Relaxed structures: In2GaSbAs2

In In2GaSbAs2, every Ga atom was replaced by B or Al. Each began in the structure of In2GaSbAs2, and the atoms and the lattice relaxed within its symmetry.

In2AlSbAs2 (Imm2), relaxed in PBEsol (VASP):
{"group": "Imm2", "cell": {"a": 4.331, "b": 12.873, "c": 6.106}, "sites": [["Al", "2b", 0, 0.5, 0.7729], ["As", "4d", 0, 0.3388, 0.9899], ["In", "4d", 0, 0.1722, 0.738], ["Sb", "2a", 0, 0, 0.0213]]}

In2AlSbAs2 (Imm2), held on the lattice of In2GaSbAs2, relaxed in PBEsol (VASP):
{"group": "Imm2", "cell": {"a": 4.316, "b": 12.871, "c": 6.108}, "sites": [["Al", "2b", 0, 0.5, 0.2269], ["As", "4d", 0, 0.3388, 0.0103], ["In", "4d", 0, 0.1722, 0.2617], ["Sb", "2a", 0, 0, 0.9791]]}
